Relaxed structures: Fe3Ga

In Fe3Ga, one Fe atom in 24 (next to 8 Fe) was replaced by Co or Ni. All runs used one cell of 32 atoms, in which the atoms and the lattice relaxed.

Co substituting for Fe (next to 8 Fe) in Fe3Ga (Fm-3m), 1 in 24, spin-polarized, relaxed in r2SCAN:
{"group": "Fm-3m", "cell": {"a": 11.583}, "sites": [["Co", "4a", 0, 0, 0], ["Fe", "4b", 0, 0, 0.5], ["Fe", "24d", 0, 0.25, 0.25], ["Fe", "32f", 0.1236, 0.1236, 0.1236], ["Fe", "32f", 0.1257, 0.1257, 0.3743], ["Ga", "8c", 0.25, 0.25, 0.25], ["Ga", "24e", 0, 0, 0.253]]}

Co substituting for Fe (next to 8 Fe) in Fe3Ga (Fm-3m), 1 in 24, spin-polarized, relaxed in PBEsol:
{"group": "Fm-3m", "cell": {"a": 11.331}, "sites": [["Co", "4a", 0, 0, 0], ["Fe", "4b", 0, 0, 0.5], ["Fe", "24d", 0, 0.25, 0.25], ["Fe", "32f", 0.1243, 0.1243, 0.1243], ["Fe", "32f", 0.1252, 0.1252, 0.3748], ["Ga", "8c", 0.25, 0.25, 0.25], ["Ga", "24e", 0, 0, 0.2516]]}

Co substituting for Fe (next to 8 Fe) in Fe3Ga (Fm-3m), 1 in 24, spin-polarized, relaxed in r2SCAN+rVV10:
{"group": "Fm-3m", "cell": {"a": 11.538}, "sites": [["Co", "4a", 0, 0, 0], ["Fe", "4b", 0, 0, 0.5], ["Fe", "24d", 0, 0.25, 0.25], ["Fe", "32f", 0.1237, 0.1237, 0.1237], ["Fe", "32f", 0.1256, 0.1256, 0.3744], ["Ga", "8c", 0.25, 0.25, 0.25], ["Ga", "24e", 0, 0, 0.2527]]}

Ni substituting for Fe (next to 8 Fe) in Fe3Ga (Fm-3m), 1 in 24, spin-polarized, relaxed in r2SCAN:
{"group": "Fm-3m", "cell": {"a": 11.584}, "sites": [["Fe", "4b", 0, 0, 0.5], ["Fe", "24d", 0, 0.25, 0.25], ["Fe", "32f", 0.1242, 0.1242, 0.1242], ["Fe", "32f", 0.1252, 0.1252, 0.3748], ["Ga", "8c", 0.25, 0.25, 0.25], ["Ga", "24e", 0, 0, 0.2508], ["Ni", "4a", 0, 0, 0]]}

Ni substituting for Fe (next to 8 Fe) in Fe3Ga (Fm-3m), 1 in 24, spin-polarized, relaxed in PBEsol:
{"group": "Fm-3m", "cell": {"a": 11.328}, "sites": [["Fe", "4b", 0, 0, 0.5], ["Fe", "24d", 0, 0.25, 0.25], ["Fe", "32f", 0.1247, 0.1247, 0.1247], ["Fe", "32f", 0.1251, 0.1251, 0.3749], ["Ga", "8c", 0.25, 0.25, 0.25], ["Ga", "24e", 0, 0, 0.2502], ["Ni", "4a", 0, 0, 0]]}

Ni substituting for Fe (next to 8 Fe) in Fe3Ga (Fm-3m), 1 in 24, spin-polarized, relaxed in r2SCAN+rVV10:
{"group": "Fm-3m", "cell": {"a": 11.537}, "sites": [["Fe", "4b", 0, 0, 0.5], ["Fe", "24d", 0, 0.25, 0.25], ["Fe", "32f", 0.1243, 0.1243, 0.1243], ["Fe", "32f", 0.1252, 0.1252, 0.3748], ["Ga", "8c", 0.25, 0.25, 0.25], ["Ga", "24e", 0, 0, 0.2507], ["Ni", "4a", 0, 0, 0]]}
